Relaxed structures: Na2TiCrS4

In Na2TiCrS4, every Na atom was replaced by Li or Ag. Each began in the structure of Na2TiCrS4, and the atoms and the lattice relaxed within its symmetry.

Li2TiCrS4 (P2/m), spin-polarized, relaxed in PBEsol (our DFT code):
{"group": "P2/m", "cell": {"a": 5.855, "b": 3.429, "c": 6.351, "beta": 108.2}, "sites": [["Cr", "1f", 0, 0.5, 0.5], ["Li", "1a", 0, 0, 0], ["Li", "1e", 0.5, 0.5, 0], ["S", "2m", 0.2344, 0, 0.7291], ["S", "2n", 0.2488, 0.5, 0.2653], ["Ti", "1g", 0.5, 0, 0.5]]}

Li2TiCrS4 (P2/m), spin-polarized, relaxed in HSE06 (our DFT code):
{"group": "P2/m", "cell": {"a": 6.124, "b": 3.539, "c": 6.335, "beta": 108.98}, "sites": [["Cr", "1f", 0, 0.5, 0.5], ["Li", "1a", 0, 0, 0], ["Li", "1e", 0.5, 0.5, 0], ["S", "2m", 0.235, 0, 0.7267], ["S", "2n", 0.2498, 0.5, 0.269], ["Ti", "1g", 0.5, 0, 0.5]]}

Ag2TiCrS4 (P2/m), spin-polarized, relaxed in PBEsol (our DFT code):
{"group": "P2/m", "cell": {"a": 5.686, "b": 3.345, "c": 7.73, "beta": 103.33}, "sites": [["Ag", "1a", 0, 0, 0], ["Ag", "1e", 0.5, 0.5, 0], ["Cr", "1f", 0, 0.5, 0.5], ["S", "2m", 0.0984, 0, 0.3158], ["S", "2n", 0.3872, 0.5, 0.6873], ["Ti", "1g", 0.5, 0, 0.5]]}

Ag2TiCrS4 (P2/m), spin-polarized, relaxed in mBEEF (VASP) (doubtful):
{"group": "P2/m", "cell": {"a": 6.266, "b": 3.593, "c": 7.606, "beta": 105.78}, "sites": [["Ag", "1a", 0, 0, 0], ["Ag", "1e", 0.5, 0.5, 0], ["Cr", "1f", 0, 0.5, 0.5], ["S", "2m", 0.102, 0, 0.3237], ["S", "2n", 0.3848, 0.5, 0.6787], ["Ti", "1g", 0.5, 0, 0.5]]}

Ag2TiCrS4 (P2/m), held on the lattice of Na2TiCrS4, spin-polarized, relaxed in r2SCAN (our DFT code):
{"group": "P2/m", "cell": {"a": 6.274, "b": 3.599, "c": 6.814, "beta": 107.78}, "sites": [["Ag", "1a", 0, 0, 0], ["Ag", "1e", 0.5, 0.5, 0], ["Cr", "1f", 0, 0.5, 0.5], ["S", "2m", 0.2328, 0, 0.7093], ["S", "2n", 0.2583, 0.5, 0.2903], ["Ti", "1g", 0.5, 0, 0.5]]}

Ag2TiCrS4 (P2/m), held on the lattice of Na2TiCrS4, spin-polarized, relaxed in PBEsol (our DFT code):
{"group": "P2/m", "cell": {"a": 6.0, "b": 3.505, "c": 6.91, "beta": 107.23}, "sites": [["Ag", "1a", 0, 0, 0], ["Ag", "1e", 0.5, 0.5, 0], ["Cr", "1f", 0, 0.5, 0.5], ["S", "2m", 0.2295, 0, 0.7103], ["S", "2n", 0.256, 0.5, 0.288], ["Ti", "1g", 0.5, 0, 0.5]]}

Ag2TiCrS4 (P2/m), held on the lattice of Na2TiCrS4, spin-polarized, relaxed in HSE06 (our DFT code):
{"group": "P2/m", "cell": {"a": 6.275, "b": 3.61, "c": 6.846, "beta": 107.89}, "sites": [["Ag", "1a", 0, 0, 0], ["Ag", "1e", 0.5, 0.5, 0], ["Cr", "1f", 0, 0.5, 0.5], ["S", "2m", 0.2269, 0, 0.7062], ["S", "2n", 0.258, 0.5, 0.2936], ["Ti", "1g", 0.5, 0, 0.5]]}
